Relaxed structures: Pb5ZnS5Te

In Pb5ZnS5Te, every Pb atom was replaced by Cd or Hg. Each began in the structure of Pb5ZnS5Te, and the atoms and the lattice relaxed within its symmetry.

Pb5ZnS5Te (Cm), relaxed in PBEsol:
{"group": "Cm", "cell": {"a": 23.965, "b": 4.187, "c": 6.566, "beta": 104.76}, "sites": [["Pb", "2a", 0.0203, 0.5, 0.4464], ["Pb", "2a", 0.1605, 0, 0.8763], ["Pb", "2a", 0.1852, 0.5, 0.3679], ["Pb", "2a", 0.3376, 0.5, 0.2044], ["Pb", "2a", 0.4609, 0.5, 0.9162], ["S", "2a", 0.1156, 0, 0.4638], ["S", "2a", 0.2493, 0.5, 0.7838], ["S", "2a", 0.2756, 0, 0.3494], ["S", "2a", 0.3836, 0, 0.9538], ["S", "2a", 0.4464, 0.5, 0.501], ["Te", "2a", 0.0687, 0.5, 0.9277], ["Zn", "2a", 0.2964, 0, 0.7093]]}

Pb5ZnS5Te (Cm), relaxed in r2SCAN0:
{"group": "Cm", "cell": {"a": 24.296, "b": 4.195, "c": 6.823, "beta": 105.97}, "sites": [["Pb", "2a", 0.014, 0.5, 0.459], ["Pb", "2a", 0.1595, 0, 0.8678], ["Pb", "2a", 0.1835, 0.5, 0.3787], ["Pb", "2a", 0.3357, 0.5, 0.2092], ["Pb", "2a", 0.4593, 0.5, 0.9199], ["S", "2a", 0.1172, 0, 0.468], ["S", "2a", 0.2518, 0.5, 0.7687], ["S", "2a", 0.2804, 0, 0.3531], ["S", "2a", 0.3861, 0, 0.9462], ["S", "2a", 0.4432, 0.5, 0.5166], ["Te", "2a", 0.0706, 0.5, 0.9092], ["Zn", "2a", 0.2987, 0, 0.7037]]}

Pb5ZnS5Te (Cm), relaxed in HSE06:
{"group": "Cm", "cell": {"a": 24.229, "b": 4.221, "c": 6.844, "beta": 105.48}, "sites": [["Pb", "2a", 0.017, 0.5, 0.463], ["Pb", "2a", 0.1596, 0, 0.8681], ["Pb", "2a", 0.1843, 0.5, 0.3804], ["Pb", "2a", 0.336, 0.5, 0.2051], ["Pb", "2a", 0.4591, 0.5, 0.9099], ["S", "2a", 0.1165, 0, 0.4701], ["S", "2a", 0.2511, 0.5, 0.7725], ["S", "2a", 0.2787, 0, 0.3524], ["S", "2a", 0.3852, 0, 0.9484], ["S", "2a", 0.4437, 0.5, 0.5082], ["Te", "2a", 0.0704, 0.5, 0.9187], ["Zn", "2a", 0.2984, 0, 0.7033]]}

Cd5ZnS5Te (Cm), unstable to distortion according to a learned potential, relaxed in r2SCAN:
{"group": "Cm", "cell": {"a": 20.223, "b": 3.879, "c": 7.372, "beta": 102.97}, "sites": [["Cd", "2a", 0.1609, 0.5, 0.9762], ["Cd", "2a", 0.1621, 0, 0.5249], ["Cd", "2a", 0.3101, 0.5, 0.3342], ["Cd", "2a", 0.4776, 0.5, 0.1164], ["Cd", "2a", 0.4915, 0, 0.6277], ["S", "2a", 0.0932, 0, 0.7696], ["S", "2a", 0.2639, 0, 0.0948], ["S", "2a", 0.2668, 0.5, 0.6425], ["S", "2a", 0.4295, 0, 0.8978], ["S", "2a", 0.436, 0.5, 0.4156], ["Te", "2a", 0.0941, 0.5, 0.2664], ["Zn", "2a", 0.3141, 0, 0.834]]}

Cd5ZnS5Te (Cm), unstable to distortion according to a learned potential, relaxed in PBEsol:
{"group": "Cm", "cell": {"a": 20.058, "b": 3.824, "c": 7.321, "beta": 103.2}, "sites": [["Cd", "2a", 0.0076, 0.5, 0.3722], ["Cd", "2a", 0.0227, 0, 0.8839], ["Cd", "2a", 0.1899, 0, 0.6671], ["Cd", "2a", 0.3365, 0.5, 0.4697], ["Cd", "2a", 0.3391, 0, 0.0202], ["S", "2a", 0.0638, 0, 0.5852], ["S", "2a", 0.07, 0.5, 0.1037], ["S", "2a", 0.2333, 0, 0.361], ["S", "2a", 0.2369, 0.5, 0.9082], ["S", "2a", 0.4074, 0.5, 0.2299], ["Te", "2a", 0.4068, 0, 0.7319], ["Zn", "2a", 0.1859, 0.5, 0.1669]]}

Cd5ZnS5Te (Cm), unstable to distortion according to a learned potential, relaxed in HSE06:
{"group": "Cm", "cell": {"a": 20.336, "b": 3.876, "c": 7.416, "beta": 103.5}, "sites": [["Cd", "2a", 0.1598, 0.5, 0.9766], ["Cd", "2a", 0.1614, 0, 0.525], ["Cd", "2a", 0.3104, 0.5, 0.3311], ["Cd", "2a", 0.4778, 0.5, 0.1216], ["Cd", "2a", 0.4894, 0, 0.6319], ["S", "2a", 0.0941, 0, 0.7678], ["S", "2a", 0.2643, 0, 0.0926], ["S", "2a", 0.2675, 0.5, 0.6367], ["S", "2a", 0.4302, 0, 0.9023], ["S", "2a", 0.4363, 0.5, 0.4177], ["Te", "2a", 0.0948, 0.5, 0.265], ["Zn", "2a", 0.3141, 0, 0.8317]]}

Hg5ZnS5Te (Cm), unstable to distortion according to a learned potential, relaxed in PBEsol:
{"group": "Cm", "cell": {"a": 20.535, "b": 3.996, "c": 7.645, "beta": 99.14}, "sites": [["Hg", "2a", 0.0789, 0, 0.9414], ["Hg", "2a", 0.1458, 0, 0.5143], ["Hg", "2a", 0.2871, 0, 0.8881], ["Hg", "2a", 0.4013, 0.5, 0.5647], ["Hg", "2a", 0.4735, 0, 0.2342], ["S", "2a", 0.0476, 0, 0.625], ["S", "2a", 0.0867, 0.5, 0.1543], ["S", "2a", 0.2159, 0.5, 0.9199], ["S", "2a", 0.2406, 0, 0.3764], ["S", "2a", 0.4005, 0.5, 0.2488], ["Te", "2a", 0.4105, 0, 0.8155], ["Zn", "2a", 0.2116, 0.5, 0.2174]]}

Hg5ZnS5Te (Cm), unstable to distortion according to a learned potential, relaxed in r2SCAN0:
{"group": "Cm", "cell": {"a": 21.075, "b": 4.037, "c": 7.708, "beta": 98.21}, "sites": [["Hg", "2a", 0.0778, 0, 0.9424], ["Hg", "2a", 0.1446, 0, 0.5169], ["Hg", "2a", 0.2881, 0, 0.888], ["Hg", "2a", 0.403, 0.5, 0.5679], ["Hg", "2a", 0.4752, 0, 0.2366], ["S", "2a", 0.0496, 0, 0.6307], ["S", "2a", 0.0851, 0.5, 0.1493], ["S", "2a", 0.2199, 0.5, 0.9204], ["S", "2a", 0.2345, 0, 0.369], ["S", "2a", 0.4068, 0.5, 0.2565], ["Te", "2a", 0.4077, 0, 0.8105], ["Zn", "2a", 0.2077, 0.5, 0.2117]]}

Hg5ZnS5Te (Cm), unstable to distortion according to a learned potential, relaxed in HSE06:
{"group": "Cm", "cell": {"a": 22.055, "b": 4.092, "c": 7.934, "beta": 93.42}, "sites": [["Hg", "2a", 0.0219, 0.5, 0.759], ["Hg", "2a", 0.0865, 0, 0.4063], ["Hg", "2a", 0.2117, 0.5, 0.1141], ["Hg", "2a", 0.3614, 0.5, 0.4944], ["Hg", "2a", 0.4221, 0.5, 0.0588], ["S", "2a", 0.0826, 0, 0.7131], ["S", "2a", 0.2769, 0, 0.0885], ["S", "2a", 0.2776, 0.5, 0.662], ["S", "2a", 0.4161, 0, 0.8653], ["S", "2a", 0.4501, 0.5, 0.3556], ["Te", "2a", 0.0924, 0.5, 0.1734], ["Zn", "2a", 0.3007, 0, 0.8094]]}

Hg5ZnS5Te (Cm), held on the lattice of Pb5ZnS5Te, relaxed in r2SCAN:
{"group": "Cm", "cell": {"a": 24.234, "b": 4.222, "c": 6.808, "beta": 105.71}, "sites": [["Hg", "2a", 0.109, 0, 0.7201], ["Hg", "2a", 0.1943, 0.5, 0.5362], ["Hg", "2a", 0.3138, 0.5, 0.2342], ["Hg", "2a", 0.4261, 0.5, 0.7842], ["Hg", "2a", 0.4915, 0, 0.5538], ["S", "2a", 0.1409, 0, 0.4071], ["S", "2a", 0.2837, 0.5, 0.8317], ["S", "2a", 0.2925, 0, 0.3896], ["S", "2a", 0.4128, 0, 0.9567], ["S", "2a", 0.4379, 0.5, 0.4177], ["Te", "2a", 0.0773, 0.5, 0.923], ["Zn", "2a", 0.3202, 0, 0.7458]]}

Hg5ZnS5Te (Cm), held on the lattice of Pb5ZnS5Te, relaxed in PBEsol:
{"group": "Cm", "cell": {"a": 23.976, "b": 4.188, "c": 6.56, "beta": 104.65}, "sites": [["Hg", "2a", 0.1069, 0, 0.7146], ["Hg", "2a", 0.1948, 0.5, 0.5322], ["Hg", "2a", 0.3189, 0.5, 0.2415], ["Hg", "2a", 0.4255, 0.5, 0.788], ["Hg", "2a", 0.4911, 0, 0.5587], ["S", "2a", 0.1409, 0, 0.3946], ["S", "2a", 0.2835, 0.5, 0.8298], ["S", "2a", 0.291, 0, 0.3838], ["S", "2a", 0.4123, 0, 0.9679], ["S", "2a", 0.4382, 0.5, 0.4098], ["Te", "2a", 0.0765, 0.5, 0.9331], ["Zn", "2a", 0.3204, 0, 0.7459]]}

Hg5ZnS5Te (Cm), held on the lattice of Pb5ZnS5Te, relaxed in HSE06:
{"group": "Cm", "cell": {"a": 24.215, "b": 4.221, "c": 6.842, "beta": 105.49}, "sites": [["Hg", "2a", 0.1083, 0, 0.7196], ["Hg", "2a", 0.1947, 0.5, 0.5428], ["Hg", "2a", 0.3116, 0.5, 0.2296], ["Hg", "2a", 0.427, 0.5, 0.7869], ["Hg", "2a", 0.4903, 0, 0.5491], ["S", "2a", 0.143, 0, 0.415], ["S", "2a", 0.2842, 0.5, 0.8327], ["S", "2a", 0.2935, 0, 0.3881], ["S", "2a", 0.4134, 0, 0.954], ["S", "2a", 0.4376, 0.5, 0.4226], ["Te", "2a", 0.0759, 0.5, 0.9154], ["Zn", "2a", 0.3206, 0, 0.7442]]}
